Trigonal Pt2Co3Ge2Si3 from first principles

Pt2Co3Ge2Si3 was built from Pt2Ni3Ge2Si3 (P3m1; itself made from Pt2Si3 by substitution) by replacing Ni by Co.

We optimised the atoms and lattice with plane-wave PBEsol in VASP, keeping the symmetry. For comparison we relaxed it with the machine-learned potential SevenNet-0.

Computing times, on virtual CPUs of a shared Intel Xeon server
Method | k-points | One run
PBEsol (VASP) | 10×10×3 | 4.6 min on 6 CPUs
SevenNet-0 | n/a | under 1 s on 1 CPU
One run is the wall time to compute the 10-atom cell from scratch, at fixed geometry with those k-points, plus any analysis of its bands, orbitals and charges, which differs between methods.

A machine-learned potential finds that this structure, once disturbed, distorts and gains at least 252 meV per atom. The density of states is a broadened average over interpolated bands, and can be 20% or more from the value at the Fermi level itself. The spins were started parallel, and another order may lie lower.

The crystal is trigonal, P3m1 (No. 156), with a = 3.587 Å, c = 13.321 Å. Its sites are Si 1c (2/3, 1/3, 0.0425), 1c (2/3, 1/3, 0.4579), 1a (0, 0, 0.7316); Co 1b (1/3, 2/3, 0.5362), 1b (1/3, 2/3, 0.9675), 1a (0, 0, 0.2439); Ge 1c (2/3, 1/3, 0.8580), 1b (1/3, 2/3, 0.1552); Pt 1b (1/3, 2/3, 0.3528), 1c (2/3, 1/3, 0.6544).

Property | Method and value
Formation energy (eV/atom) | PBEsol gives −0.010, SevenNet-0 gives −0.077
Spin moment per atom (μB) | PBEsol gives 0.17
Volume per atom (Å³) | PBEsol gives 14.85, SevenNet-0 gives 15.29
Density of states at E_F (states/eV per atom) | PBEsol gives 0.86

It has no band gap in PBEsol, and the states at the Fermi level are mainly Co d.

At 0 K, SevenNet-0 finds it unstable against strain.